Relaxed structures: Bi2Pd

In strained Bi2Pd, one Bi atom in 18 was replaced by As, Sn or Sb. All runs used one cell of 27 atoms, in which the atoms and the lattice normal to the strained plane relaxed.

Bi2Pd (I4/mmm), under -1.2% of biaxial strain in the (001) plane, relaxed in PBE+D3(BJ):
{"group": "I4/mmm", "cell": {"a": 3.334, "c": 12.869}, "sites": [["Bi", "4e", 0, 0, 0.3602], ["Pd", "2a", 0, 0, 0]]}

Bi2Pd (I4/mmm), under -1.2% of biaxial strain in the (001) plane, relaxed in r2SCAN+D3(BJ)-ATM:
{"group": "I4/mmm", "cell": {"a": 3.334, "c": 13.241}, "sites": [["Bi", "4e", 0, 0, 0.3648], ["Pd", "2a", 0, 0, 0]]}

As substituting for Bi in Bi2Pd (I4/mmm), under -1.2% of biaxial strain in the (001) plane, 1 in 18, relaxed in PBE+D3(BJ):
{"group": "I4mm", "cell": {"a": 10.001, "c": 12.748}, "sites": [["As", "2a", 0, 0, 0.62], ["Bi", "2a", 0, 0, 0.3482], ["Bi", "8c", 0.1677, 0.1677, 0.8628], ["Bi", "8c", 0.1689, 0.1689, 0.1377], ["Bi", "8d", 0, 0.3264, 0.643], ["Bi", "8d", 0, 0.3327, 0.3592], ["Pd", "2a", 0, 0, 0.0007], ["Pd", "8c", 0.1552, 0.1552, 0.5021], ["Pd", "8d", 0, 0.3405, 0.003]]}

As substituting for Bi in Bi2Pd (I4/mmm), under -1.2% of biaxial strain in the (001) plane, 1 in 18, relaxed in r2SCAN+D3(BJ)-ATM:
{"group": "I4mm", "cell": {"a": 10.001, "c": 13.124}, "sites": [["As", "2a", 0, 0, 0.615], ["Bi", "2a", 0, 0, 0.3498], ["Bi", "8c", 0.1693, 0.1693, 0.8693], ["Bi", "8c", 0.1695, 0.1695, 0.1322], ["Bi", "8d", 0, 0.3255, 0.6388], ["Bi", "8d", 0, 0.3322, 0.3629], ["Pd", "2a", 0, 0, 0.0008], ["Pd", "8c", 0.1529, 0.1529, 0.5019], ["Pd", "8d", 0, 0.3437, 0.0036]]}

Sn substituting for Bi in Bi2Pd (I4/mmm), under -1.2% of biaxial strain in the (001) plane, 1 in 18, relaxed in PBE+D3(BJ):
{"group": "I4mm", "cell": {"a": 10.001, "c": 12.795}, "sites": [["Bi", "2a", 0, 0, 0.3596], ["Bi", "8c", 0.166, 0.166, 0.8595], ["Bi", "8c", 0.1675, 0.1675, 0.1388], ["Bi", "8d", 0, 0.3311, 0.6407], ["Bi", "8d", 0, 0.3326, 0.3606], ["Pd", "2a", 0, 0, 0.9997], ["Pd", "8c", 0.1637, 0.1637, 0.5009], ["Pd", "8d", 0, 0.3355, 0.0004], ["Sn", "2a", 0, 0, 0.6371]]}

Sn substituting for Bi in Bi2Pd (I4/mmm), under -1.2% of biaxial strain in the (001) plane, 1 in 18, relaxed in r2SCAN+D3(BJ)-ATM:
{"group": "I4mm", "cell": {"a": 10.001, "c": 13.187}, "sites": [["Bi", "2a", 0, 0, 0.3638], ["Bi", "8c", 0.1664, 0.1664, 0.8654], ["Bi", "8c", 0.1683, 0.1683, 0.1328], ["Bi", "8d", 0, 0.3303, 0.6365], ["Bi", "8d", 0, 0.332, 0.3651], ["Pd", "2a", 0, 0, 0.9994], ["Pd", "8c", 0.162, 0.162, 0.501], ["Pd", "8d", 0, 0.3381, 0.0003], ["Sn", "2a", 0, 0, 0.6329]]}

Sb substituting for Bi in Bi2Pd (I4/mmm), under -1.2% of biaxial strain in the (001) plane, 1 in 18, relaxed in PBE+D3(BJ):
{"group": "I4mm", "cell": {"a": 10.001, "c": 12.818}, "sites": [["Bi", "2a", 0, 0, 0.3542], ["Bi", "8c", 0.167, 0.167, 0.8611], ["Bi", "8c", 0.1677, 0.1677, 0.1386], ["Bi", "8d", 0, 0.3314, 0.6418], ["Bi", "8d", 0, 0.3328, 0.3598], ["Pd", "2a", 0, 0, 0.9998], ["Pd", "8c", 0.1614, 0.1614, 0.5012], ["Pd", "8d", 0, 0.3368, 0.001], ["Sb", "2a", 0, 0, 0.6321]]}

Sb substituting for Bi in Bi2Pd (I4/mmm), under -1.2% of biaxial strain in the (001) plane, 1 in 18, relaxed in r2SCAN+D3(BJ)-ATM:
{"group": "I4mm", "cell": {"a": 10.001, "c": 13.21}, "sites": [["Bi", "2a", 0, 0, 0.3561], ["Bi", "8c", 0.1682, 0.1682, 0.8677], ["Bi", "8c", 0.1685, 0.1685, 0.1327], ["Bi", "8d", 0, 0.3305, 0.6375], ["Bi", "8d", 0, 0.332, 0.3636], ["Pd", "2a", 0, 0, 0], ["Pd", "8c", 0.1585, 0.1585, 0.5009], ["Pd", "8d", 0, 0.3402, 0.0013], ["Sb", "2a", 0, 0, 0.6281]]}
